Relaxed structures from a DFT study of Nb on Zr's site in ZrO2 (Pca21)

They can include metastable forms and reference structures, such as a clean host or a free molecule. Learned potentials proposed many of the starting structures, and made any amorphous part.

A periodic cell (NbO64Zr31, charge +1), relaxed in HSE06:
96
Lattice="10.5722 0 0 5.2861 -10.1442 0 5.2861 0 -10.1948" pbc="T T T"
Zr 16.029 -8.958 -10.181
Zr 13.382 -6.26 -10.175
Zr 18.633 -6.261 -10.155
Zr 10.745 -3.896 -10.182
Zr 16.016 -3.878 -10.19
Zr 8.112 -1.209 -10.168
Zr 13.386 -1.189 -10.193
O 20.028 -9.923 -8.968
O 14.681 -9.981 -8.909
O 12.017 -5.248 -8.903
O 17.3 -5.235 -8.914
O 9.378 -4.905 -8.91
O 14.654 -4.901 -8.913
O 12.052 -0.152 -8.904
O 6.734 -0.15 -8.94
O 11.248 -7.97 -8.485
O 16.573 -7.924 -8.39
O 8.63 -7.255 -8.36
O 13.922 -7.277 -8.378
O 6.015 -2.858 -8.393
O 11.299 -2.86 -8.392
O 8.656 -2.203 -8.381
O 13.943 -2.174 -8.39
Zr 13.064 -8.964 -7.647
Zr 18.334 -8.931 -7.617
Zr 10.409 -6.261 -7.637
Zr 15.688 -6.256 -7.626
Zr 7.769 -3.881 -7.63
Zr 13.053 -3.87 -7.637
Zr 5.138 -1.184 -7.647
Zr 10.427 -1.188 -7.623
O 9.131 -9.973 -6.388
O 14.414 -9.966 -6.364
O 6.486 -5.239 -6.364
O 11.771 -5.236 -6.365
O 9.135 -4.903 -6.366
O 14.41 -4.898 -6.361
O 6.493 -0.168 -6.379
O 11.77 -0.163 -6.345
O 12.474 -7.919 -5.883
O 7.2 -7.934 -5.827
O 9.846 -7.284 -5.847
O 15.134 -7.277 -5.826
O 7.212 -2.866 -5.834
O 12.494 -2.856 -5.845
O 4.572 -2.198 -5.845
O 9.854 -2.203 -5.832
Zr 10.737 -8.959 -5.096
Zr 16.016 -8.953 -5.074
Zr 8.094 -6.256 -5.091
Zr 13.371 -6.26 -5.093
Zr 5.447 -3.874 -5.092
Zr 10.739 -3.883 -5.087
Zr 8.093 -1.186 -5.091
Zr 13.382 -1.186 -5.091
O 9.369 -9.968 -3.82
O 14.653 -9.976 -3.809
O 6.719 -5.252 -3.811
O 12.019 -5.244 -3.812
O 9.37 -4.904 -3.815
O 14.661 -4.9 -3.815
O 6.725 -0.17 -3.823
O 12.02 -0.18 -3.782
O 6.013 -7.938 -3.274
O 11.302 -7.932 -3.301
O 8.643 -7.281 -3.279
O 13.95 -7.282 -3.277
O 6.012 -2.871 -3.285
O 11.298 -2.869 -3.286
O 3.37 -2.218 -3.299
O 8.652 -2.204 -3.279
Zr 5.137 -6.248 -2.574
Zr 7.771 -8.952 -2.538
Zr 13.049 -8.955 -2.544
Zr 10.409 -6.26 -2.539
Zr 7.768 -3.885 -2.538
Zr 13.056 -3.891 -2.538
Zr 5.118 -1.196 -2.545
Zr 10.4 -1.197 -2.546
O 9.11 -9.999 -1.266
O 6.487 -5.277 -1.259
O 11.763 -5.24 -1.26
O 3.845 -4.98 -1.261
O 9.128 -4.905 -1.262
O 6.492 -0.175 -1.266
O 14.443 -9.937 -1.244
O 1.124 -0.105 -1.221
O 1.92 -2.852 -0.753
O 7.177 -7.993 -0.671
O 12.5 -7.927 -0.742
O 4.624 -7.413 -0.679
O 9.83 -7.3 -0.747
O 7.216 -2.875 -0.733
O 4.564 -2.236 -0.75
O 9.849 -2.2 -0.747
Nb 5.461 -8.958 -0.006

A periodic cell (NbO64Zr31, net moment 1 μB), relaxed in HSE06:
96
Lattice="10.5722 0 0 5.2861 -10.1442 0 5.2861 0 -10.1948" pbc="T T T"
Zr 16.024 -8.956 -10.189
Nb 10.768 -8.948 -10.177
Zr 13.375 -6.259 -10.192
Zr 18.673 -6.275 -10.184
Zr 10.741 -3.879 -10.186
Zr 16.024 -3.885 -10.187
Zr 8.091 -1.187 -10.184
Zr 13.397 -1.17 -10.189
O 14.653 -9.974 -8.914
O 19.945 -9.933 -8.902
O 12.012 -5.248 -8.911
O 17.299 -5.242 -8.919
O 9.378 -4.902 -8.913
O 14.652 -4.901 -8.915
O 6.711 -0.194 -8.905
O 12.014 -0.17 -8.913
O 11.263 -7.976 -8.434
O 16.572 -7.937 -8.387
O 8.635 -7.255 -8.366
O 13.919 -7.282 -8.389
O 6.001 -2.871 -8.381
O 11.292 -2.868 -8.379
O 8.647 -2.206 -8.385
O 13.937 -2.192 -8.385
Zr 13.05 -8.969 -7.647
Zr 18.342 -8.953 -7.641
Zr 10.406 -6.263 -7.641
Zr 15.691 -6.259 -7.642
Zr 7.762 -3.885 -7.64
Zr 13.051 -3.878 -7.64
Zr 5.121 -1.175 -7.649
Zr 10.411 -1.188 -7.637
O 9.13 -9.974 -6.361
O 14.412 -9.973 -6.367
O 6.484 -5.243 -6.368
O 11.769 -5.238 -6.37
O 9.132 -4.903 -6.369
O 14.414 -4.899 -6.366
O 6.488 -0.17 -6.362
O 11.772 -0.169 -6.363
O 12.481 -7.925 -5.871
O 7.212 -7.937 -5.833
O 9.855 -7.28 -5.84
O 15.135 -7.281 -5.846
O 7.217 -2.87 -5.83
O 12.5 -2.863 -5.838
O 4.572 -2.204 -5.835
O 9.856 -2.203 -5.835
Zr 10.739 -8.957 -5.087
Zr 16.025 -8.952 -5.092
Zr 8.093 -6.258 -5.091
Zr 13.379 -6.26 -5.099
Zr 5.45 -3.882 -5.088
Zr 10.74 -3.882 -5.09
Zr 8.095 -1.189 -5.086
Zr 13.386 -1.189 -5.087
O 9.376 -9.971 -3.813
O 14.665 -9.974 -3.816
O 6.733 -5.239 -3.816
O 12.018 -5.242 -3.82
O 9.375 -4.897 -3.818
O 14.66 -4.903 -3.813
O 6.737 -0.163 -3.815
O 12.021 -0.172 -3.805
O 6.011 -7.93 -3.304
O 11.3 -7.932 -3.293
O 8.649 -7.273 -3.285
O 13.938 -7.284 -3.309
O 6.011 -2.862 -3.285
O 11.296 -2.862 -3.287
O 3.37 -2.208 -3.287
O 8.655 -2.2 -3.279
Zr 13.066 -8.952 -2.533
Zr 7.763 -8.95 -2.538
Zr 5.124 -6.269 -2.533
Zr 10.409 -6.258 -2.543
Zr 7.768 -3.878 -2.538
Zr 13.053 -3.886 -2.543
Zr 5.126 -1.186 -2.54
Zr 10.416 -1.18 -2.532
O 9.131 -9.976 -1.267
O 14.437 -9.957 -1.257
O 6.489 -5.237 -1.267
O 11.773 -5.24 -1.271
O 3.845 -4.915 -1.263
O 9.132 -4.898 -1.267
O 6.497 -0.171 -1.268
O 1.19 -0.129 -1.256
O 4.548 -7.317 -0.766
O 7.184 -7.932 -0.744
O 12.479 -7.933 -0.74
O 9.839 -7.284 -0.743
O 1.921 -2.856 -0.746
O 7.216 -2.859 -0.729
O 4.565 -2.206 -0.737
O 9.857 -2.201 -0.738

A periodic cell (NbO64Zr31, charge -1, net moment 2 μB), relaxed in HSE06:
96
Lattice="10.5722 0 0 5.2861 -10.1442 0 5.2861 0 -10.1948" pbc="T T T"
Nb 10.775 -8.979 -10.154
Zr 18.69 -6.279 -10.192
Zr 10.731 -3.875 -10.185
Zr 16.028 -3.891 -10.181
Zr 13.392 -1.174 -10.187
O 14.632 -9.97 -8.92
O 19.88 -9.97 -8.891
O 17.297 -5.25 -8.909
O 12.016 -5.24 -8.914
O 9.375 -4.9 -8.908
O 14.657 -4.902 -8.91
O 6.705 -0.224 -8.871
O 11.982 -0.189 -8.921
O 11.323 -7.923 -8.377
O 16.576 -7.947 -8.388
O 8.647 -7.269 -8.367
O 13.941 -7.286 -8.398
O 5.993 -2.881 -8.368
O 11.288 -2.872 -8.372
O 8.647 -2.213 -8.378
O 13.934 -2.215 -8.383
Zr 18.339 -8.972 -7.66
Zr 5.112 -1.172 -7.651
Zr 13.036 -8.958 -7.645
Zr 10.41 -6.267 -7.64
Zr 15.698 -6.264 -7.649
Zr 7.759 -3.889 -7.64
Zr 13.052 -3.887 -7.637
Zr 10.397 -1.187 -7.648
O 9.127 -9.973 -6.355
O 14.413 -9.978 -6.371
O 6.481 -5.247 -6.36
O 11.771 -5.242 -6.362
O 9.126 -4.898 -6.357
O 14.416 -4.902 -6.362
O 11.776 -0.177 -6.374
O 6.48 -0.17 -6.348
O 15.137 -7.281 -5.853
O 7.217 -7.94 -5.849
O 12.5 -7.937 -5.835
O 9.863 -7.276 -5.834
O 7.215 -2.869 -5.828
O 12.502 -2.87 -5.827
O 4.569 -2.208 -5.828
O 9.86 -2.203 -5.833
Zr 10.737 -8.954 -5.081
Zr 16.029 -8.954 -5.106
Zr 8.091 -6.265 -5.087
Zr 13.386 -6.262 -5.089
Zr 5.452 -3.886 -5.081
Zr 10.736 -3.881 -5.085
Zr 8.096 -1.188 -5.087
Zr 13.385 -1.189 -5.085
O 9.379 -9.981 -3.815
O 14.668 -9.969 -3.824
O 6.751 -5.227 -3.814
O 12.021 -5.242 -3.817
O 9.384 -4.901 -3.811
O 14.667 -4.909 -3.806
O 6.74 -0.167 -3.808
O 12.01 -0.165 -3.823
O 6.016 -7.916 -3.338
O 11.297 -7.939 -3.285
O 8.665 -7.286 -3.303
O 13.933 -7.286 -3.302
O 6.006 -2.857 -3.283
O 11.292 -2.862 -3.278
O 3.361 -2.204 -3.278
O 8.655 -2.205 -3.29
Zr 13.071 -8.961 -2.531
Zr 7.743 -8.946 -2.529
Zr 5.12 -6.286 -2.504
Zr 10.411 -6.263 -2.539
Zr 7.769 -3.875 -2.536
Zr 13.051 -3.884 -2.534
Zr 5.126 -1.18 -2.536
Zr 10.419 -1.168 -2.522
O 9.147 -9.954 -1.269
O 14.412 -10.003 -1.29
O 6.482 -5.221 -1.265
O 11.776 -5.25 -1.271
O 3.844 -4.875 -1.261
O 9.126 -4.903 -1.266
O 1.268 -0.226 -1.268
O 6.49 -0.173 -1.268
O 7.214 -7.892 -0.808
O 4.528 -7.248 -0.759
O 12.489 -7.951 -0.733
O 9.859 -7.27 -0.738
O 1.932 -2.886 -0.717
O 7.207 -2.858 -0.732
O 4.565 -2.191 -0.731
O 9.857 -2.218 -0.733
Zr 10.73 -8.958 -0.001
Zr 8.081 -6.265 0.001
Zr 2.795 -1.174 0

A periodic cell (NbO64Zr31, charge +1), relaxed in DD-RSH-CAM:
96
Lattice="10.5722 0 0 5.2861 -10.1442 0 5.2861 0 -10.1948" pbc="T T T"
Nb 10.747 -8.952 -10.189
Zr 16.026 -8.951 -10.166
Zr 13.378 -6.268 -10.161
Zr 10.744 -3.891 -10.165
Zr 16.011 -3.871 -10.176
Zr 8.112 -1.218 -10.151
Zr 13.383 -1.194 -10.18
Zr 18.629 -6.266 -10.138
O 20.063 -9.939 -8.969
O 14.709 -10.003 -8.901
O 12.042 -5.23 -8.895
O 17.325 -5.214 -8.907
O 9.403 -4.925 -8.902
O 14.678 -4.92 -8.906
O 6.766 -0.13 -8.935
O 12.081 -0.129 -8.897
O 11.258 -7.953 -8.512
O 16.588 -7.899 -8.411
O 8.644 -7.274 -8.379
O 13.937 -7.3 -8.399
O 6.032 -2.834 -8.416
O 11.318 -2.838 -8.414
O 8.676 -2.229 -8.4
O 13.961 -2.195 -8.412
Zr 13.068 -8.961 -7.633
Zr 18.334 -8.921 -7.6
Zr 10.411 -6.266 -7.622
Zr 15.688 -6.26 -7.611
Zr 7.77 -3.876 -7.614
Zr 13.056 -3.864 -7.622
Zr 5.143 -1.189 -7.634
Zr 10.433 -1.195 -7.606
O 9.105 -9.994 -6.385
O 14.388 -9.988 -6.358
O 6.46 -5.219 -6.355
O 11.744 -5.216 -6.357
O 9.108 -4.926 -6.359
O 14.382 -4.919 -6.353
O 6.469 -0.148 -6.371
O 11.745 -0.141 -6.335
O 12.458 -7.895 -5.908
O 9.828 -7.307 -5.869
O 7.195 -2.844 -5.856
O 12.477 -2.833 -5.867
O 4.556 -2.22 -5.87
O 9.837 -2.226 -5.854
O 7.181 -7.91 -5.846
O 15.116 -7.3 -5.848
Zr 10.734 -8.952 -5.083
Zr 16.012 -8.946 -5.058
Zr 8.091 -6.262 -5.073
Zr 13.368 -6.267 -5.078
Zr 5.442 -3.867 -5.077
Zr 10.736 -3.877 -5.072
Zr 8.091 -1.193 -5.077
Zr 13.38 -1.192 -5.077
O 9.394 -9.989 -3.815
O 14.677 -9.996 -3.804
O 6.743 -5.233 -3.8
O 12.045 -5.223 -3.805
O 9.394 -4.924 -3.807
O 14.686 -4.921 -3.807
O 12.044 -0.161 -3.773
O 6.75 -0.15 -3.817
O 6.029 -7.915 -3.294
O 11.317 -7.908 -3.325
O 8.66 -7.304 -3.301
O 13.966 -7.304 -3.297
O 6.029 -2.847 -3.308
O 11.313 -2.845 -3.308
O 3.387 -2.241 -3.323
O 8.669 -2.227 -3.302
Zr 5.141 -6.252 -2.558
Zr 7.774 -8.945 -2.521
Zr 13.051 -8.949 -2.53
Zr 10.412 -6.265 -2.524
Zr 7.771 -3.879 -2.523
Zr 13.058 -3.884 -2.524
Zr 5.121 -1.202 -2.531
Zr 10.401 -1.202 -2.532
O 9.082 -10.023 -1.261
O 11.738 -5.217 -1.253
O 3.818 -5.003 -1.257
O 9.102 -4.926 -1.254
O 6.464 -0.154 -1.258
O 14.409 -9.961 -1.24
O 6.463 -5.257 -1.249
O 1.094 -0.081 -1.211
O 12.484 -7.903 -0.765
O 9.815 -7.322 -0.769
O 7.201 -2.852 -0.756
O 1.903 -2.828 -0.775
O 4.549 -2.262 -0.772
O 9.831 -2.223 -0.77
O 7.166 -7.974 -0.693
O 4.616 -7.439 -0.699

A periodic cell (NbO64Zr31, net moment 1 μB), relaxed in DD-RSH-CAM:
96
Lattice="10.5722 0 0 5.2861 -10.1442 0 5.2861 0 -10.1948" pbc="T T T"
Nb 10.769 -8.94 -10.156
Zr 16.018 -8.949 -10.174
Zr 13.373 -6.261 -10.178
Zr 18.669 -6.277 -10.171
Zr 10.736 -3.873 -10.171
Zr 16.019 -3.877 -10.171
Zr 8.089 -1.196 -10.166
Zr 13.391 -1.181 -10.174
O 14.678 -9.994 -8.905
O 19.968 -9.95 -8.893
O 12.038 -5.232 -8.902
O 17.327 -5.222 -8.913
O 9.405 -4.922 -8.905
O 14.681 -4.921 -8.906
O 6.738 -0.178 -8.894
O 12.04 -0.15 -8.906
O 11.279 -7.959 -8.456
O 16.59 -7.914 -8.413
O 8.653 -7.278 -8.39
O 13.934 -7.307 -8.415
O 6.019 -2.848 -8.404
O 11.309 -2.846 -8.402
O 8.667 -2.231 -8.408
O 13.953 -2.214 -8.407
Zr 13.057 -8.965 -7.627
Zr 18.346 -8.95 -7.626
Zr 10.407 -6.266 -7.623
Zr 15.695 -6.266 -7.626
Zr 7.764 -3.879 -7.624
Zr 13.055 -3.873 -7.625
Zr 5.124 -1.182 -7.634
Zr 10.415 -1.193 -7.62
O 9.103 -9.994 -6.353
O 14.385 -9.995 -6.359
O 6.456 -5.223 -6.36
O 11.743 -5.217 -6.361
O 9.104 -4.925 -6.362
O 14.386 -4.922 -6.357
O 6.46 -0.15 -6.354
O 11.746 -0.149 -6.354
O 7.195 -7.913 -5.858
O 12.467 -7.902 -5.894
O 9.838 -7.303 -5.865
O 15.119 -7.304 -5.869
O 7.2 -2.846 -5.854
O 12.484 -2.841 -5.861
O 4.555 -2.227 -5.858
O 9.84 -2.227 -5.858
Zr 10.737 -8.949 -5.072
Zr 16.023 -8.945 -5.077
Zr 8.088 -6.265 -5.076
Zr 13.376 -6.269 -5.081
Zr 5.447 -3.875 -5.074
Zr 10.735 -3.875 -5.074
Zr 8.093 -1.196 -5.071
Zr 13.383 -1.196 -5.072
O 9.406 -9.992 -3.805
O 14.694 -9.994 -3.807
O 6.761 -5.217 -3.808
O 12.046 -5.22 -3.813
O 9.403 -4.919 -3.81
O 14.688 -4.922 -3.806
O 12.048 -0.152 -3.795
O 6.765 -0.142 -3.806
O 6.028 -7.907 -3.325
O 11.315 -7.907 -3.317
O 8.669 -7.296 -3.312
O 13.955 -7.308 -3.328
O 6.027 -2.837 -3.309
O 11.314 -2.839 -3.311
O 3.386 -2.231 -3.31
O 8.671 -2.224 -3.305
Zr 7.769 -8.942 -2.527
Zr 13.068 -8.945 -2.52
Zr 5.126 -6.273 -2.52
Zr 10.414 -6.263 -2.529
Zr 7.771 -3.871 -2.524
Zr 13.057 -3.88 -2.528
Zr 5.129 -1.192 -2.523
Zr 10.416 -1.189 -2.519
O 9.098 -9.996 -1.258
O 14.406 -9.987 -1.253
O 6.46 -5.216 -1.259
O 11.744 -5.217 -1.263
O 3.817 -4.934 -1.256
O 9.104 -4.918 -1.26
O 6.467 -0.148 -1.258
O 1.158 -0.102 -1.247
O 7.164 -7.899 -0.774
O 12.466 -7.911 -0.763
O 4.537 -7.34 -0.786
O 9.823 -7.306 -0.768
O 1.904 -2.83 -0.77
O 7.197 -2.837 -0.754
O 4.55 -2.229 -0.76
O 9.842 -2.224 -0.759

A periodic cell (NbO64Zr31, charge -1, net moment 2 μB), relaxed in DD-RSH-CAM:
96
Lattice="10.5722 0 0 5.2861 -10.1442 0 5.2861 0 -10.1948" pbc="T T T"
Zr 16.013 -8.952 -10.18
Zr 13.365 -6.271 -10.18
Zr 18.687 -6.285 -10.178
Zr 10.726 -3.867 -10.171
Zr 16.025 -3.884 -10.165
Zr 8.074 -1.179 -10.183
Zr 13.387 -1.181 -10.172
Nb 10.767 -8.969 -10.142
O 14.654 -9.99 -8.914
O 19.897 -9.994 -8.877
O 12.043 -5.218 -8.908
O 17.324 -5.23 -8.902
O 9.401 -4.92 -8.902
O 14.683 -4.923 -8.902
O 6.725 -0.205 -8.861
O 12.004 -0.17 -8.915
O 11.343 -7.896 -8.389
O 16.592 -7.925 -8.411
O 8.662 -7.291 -8.388
O 13.957 -7.308 -8.42
O 6.008 -2.859 -8.39
O 11.302 -2.849 -8.394
O 8.66 -2.234 -8.402
O 13.949 -2.239 -8.405
Zr 13.037 -8.951 -7.629
Zr 18.342 -8.969 -7.647
Zr 10.413 -6.274 -7.625
Zr 15.702 -6.271 -7.634
Zr 7.763 -3.881 -7.625
Zr 13.055 -3.88 -7.622
Zr 5.115 -1.178 -7.637
Zr 10.398 -1.192 -7.634
O 14.386 -9.998 -6.364
O 6.455 -5.226 -6.354
O 11.745 -5.222 -6.355
O 14.39 -4.923 -6.355
O 11.749 -0.157 -6.367
O 9.101 -9.993 -6.346
O 9.1 -4.918 -6.349
O 6.453 -0.15 -6.339
O 7.203 -7.918 -5.87
O 12.487 -7.916 -5.854
O 9.848 -7.298 -5.853
O 15.124 -7.302 -5.873
O 7.2 -2.846 -5.85
O 4.554 -2.23 -5.85
O 9.844 -2.225 -5.856
O 12.486 -2.848 -5.849
Zr 10.735 -8.948 -5.065
Zr 16.027 -8.948 -5.092
Zr 8.089 -6.271 -5.074
Zr 13.385 -6.268 -5.075
Zr 5.45 -3.879 -5.068
Zr 10.733 -3.875 -5.072
Zr 8.094 -1.195 -5.073
Zr 13.384 -1.197 -5.073
O 9.407 -10.004 -3.808
O 14.697 -9.991 -3.817
O 6.778 -5.206 -3.81
O 12.048 -5.222 -3.81
O 9.412 -4.922 -3.804
O 14.693 -4.929 -3.799
O 6.768 -0.147 -3.8
O 12.038 -0.144 -3.817
O 6.031 -7.898 -3.353
O 11.313 -7.916 -3.306
O 8.681 -7.308 -3.326
O 13.951 -7.31 -3.324
O 6.022 -2.837 -3.306
O 11.309 -2.84 -3.302
O 3.377 -2.226 -3.3
O 8.671 -2.23 -3.314
Zr 13.074 -8.955 -2.515
Zr 7.751 -8.94 -2.515
Zr 5.122 -6.293 -2.488
Zr 10.414 -6.27 -2.523
Zr 7.773 -3.869 -2.521
Zr 13.054 -3.877 -2.519
Zr 5.131 -1.188 -2.52
Zr 10.423 -1.176 -2.506
O 9.124 -9.972 -1.261
O 14.387 -10.029 -1.288
O 6.455 -5.201 -1.258
O 11.749 -5.228 -1.264
O 3.817 -4.893 -1.254
O 9.099 -4.923 -1.259
O 1.25 -0.206 -1.264
O 6.464 -0.151 -1.26
O 7.195 -7.865 -0.831
O 12.473 -7.929 -0.756
O 4.506 -7.262 -0.78
O 9.843 -7.294 -0.76
O 7.19 -2.836 -0.754
O 4.548 -2.211 -0.753
O 9.843 -2.239 -0.754
O 1.915 -2.864 -0.74
